Relaxed structures: GaAlP2

One point defect at a time was put into GaAlP2: Al-on-Ga antisite; H interstitial. The perfect cell has 32 atoms. Its lattice was held, and the atoms relaxed.

A neutral Al-on-Ga antisite in GaAlP2 (P-4m2), 32-atom cell, relaxed in PBEsol (VASP):
{"group": "I-42m", "cell": {"a": 10.914, "c": 10.905}, "sites": [["Al", "2a", 0, 0, 0], ["Al", "16j", 0.0001, 0.2501, 0.2502], ["Ga", "2b", 0, 0, 0.5], ["Ga", "4c", 0, 0.5, 0], ["Ga", "8i", 0.2498, 0.2498, 0.4999], ["P", "8i", 0.1249, 0.1249, 0.6248], ["P", "8i", 0.1253, 0.1253, 0.1251], ["P", "16j", 0.1249, 0.375, 0.8753]]}

A neutral H interstitial in GaAlP2 (P-4m2), 32-atom cell, relaxed in PBEsol (VASP):
33
Lattice="7.7177 0 5.4523 0 7.7177 5.4523 -7.7177 0 5.4523" pbc="T T T"
P -1.929 0.013 1.378
P 1.929 0.013 1.378
Al -1.926 1.931 2.745
Al 1.926 1.931 2.745
P -3.851 1.946 4.107
P 3.851 1.946 4.107
P 0 1.987 4.099
P 0 5.772 4.098
Ga 0 0.062 5.445
Ga -3.863 0.028 5.474
Ga 3.863 0.028 5.474
Ga 0 3.889 5.484
Ga 0 7.643 5.495
P -1.93 3.88 6.828
P 1.93 3.88 6.828
P -5.707 3.863 6.86
P 5.707 3.863 6.86
Al -2 1.922 8.13
Al 2 1.922 8.13
Al -5.784 5.805 8.196
Al -1.948 5.804 8.191
Al 1.948 5.804 8.191
Al 5.784 5.805 8.196
P 0 1.707 9.39
P 0 5.867 9.516
P -3.863 5.827 9.563
P 3.863 5.827 9.563
H 0 2.868 10.24
Ga -3.884 3.885 10.892
Ga 3.884 3.885 10.892
Ga 0 4.595 11.441
P -1.931 7.712 12.254
P 1.931 7.712 12.254
